Relaxed structures: Er

Films of Er with (0001) faces were cut to different thicknesses. Each has the bulk's composition, and bare surfaces. The in-plane lattice was held at the bulk's, and all atoms relaxed.

Er (P63/mmc), spin-polarized, relaxed in BEEF-vdW (VASP):
{"group": "P6_3/mmc", "cell": {"a": 3.734, "c": 5.966}, "sites": [["Er", "2c", "1/3", "2/3", 0.25]]}

The (0001) surface of Er (P63/mmc), 8.6 Å film, spin-polarized, relaxed in PBEsol (our DFT code):
3
Lattice="3.5224 0 0 -1.7612 3.0505 0 0 0 18.7053" pbc="T T F"
Er 0 2.034 6.498
Er 1.761 1.017 9.353
Er 0 2.034 12.208

The (0001) surface of Er (P63/mmc), 8.6 Å film, spin-polarized, relaxed in r2SCAN (our DFT code) (doubtful):
3
Lattice="3.6002 0 0 -1.8001 3.1179 0 0 0 18.7053" pbc="T T F"
Er 0 2.079 6.501
Er 1.8 1.039 9.353
Er 0 2.079 12.204
